Bi2Sb2P3Cl3 (Cm)

This crystal was built from Bi2Sb2P3I3 (Cm; itself made from Sb2Te3 by substitution) by replacing I by Cl.

PBEsol: plane-wave DFT (VASP), gave the structure
PET-OMAD-S: machine-learned potential, relaxed for itself

Computing times, on virtual CPUs of a shared server
Method | k-points | One run
PBEsol (VASP) | 8×5×8 | 2.5 min on 6 CPUs
r2SCAN (VASP) | 8×5×8 | 5.5 min on 4 CPUs
PET-OMAD-S | n/a | under 1 s on 1 CPU
One run is the wall time to compute the 10-atom cell from scratch, at fixed geometry with those k-points, plus any analysis of its bands, orbitals and charges, which differs between methods.

A machine-learned potential finds that this structure, once disturbed, distorts and gains at least 60 meV per atom. The density of states is a broadened average over interpolated bands, and can be 20% or more from the value at the Fermi level itself. The formation energy's elemental references include orthorhombic P.

The crystal is monoclinic, Cm (No. 8), with a = 20.966 Å, b = 3.780 Å, c = 7.274 Å, β = 99.0°. Its sites are P 2a (0.1403, 0, 0.743), 2a (0.9946, 0, 0.875), 2a (0.8756, 0, 0.270); Sb 2a (0.5823, 0, 0.919), 2a (0.1253, 0, 0.375); Cl 2a (0.2399, 0, 0.825), 2a (0.7159, 0, 0.402), 2a (0.5375, 0, 0.407); Bi 2a (0.8853, 0, 0.631), 2a (0.4034, 0, 0.053).

Property | PBEsol | PET-OMAD-S
Formation energy (eV/atom) | −0.064 | −0.049
Volume per atom (Å³) | 28.47 | 28.13
Density of states at E_F (states/eV per atom) | 0.29 | n/a

It has no band gap in PBEsol, and the states at the Fermi level are mainly Bi p and P p.

At 0 K, PET-OMAD-S finds it unstable, with imaginary vibration at the zone centre (down to 26i cm⁻¹).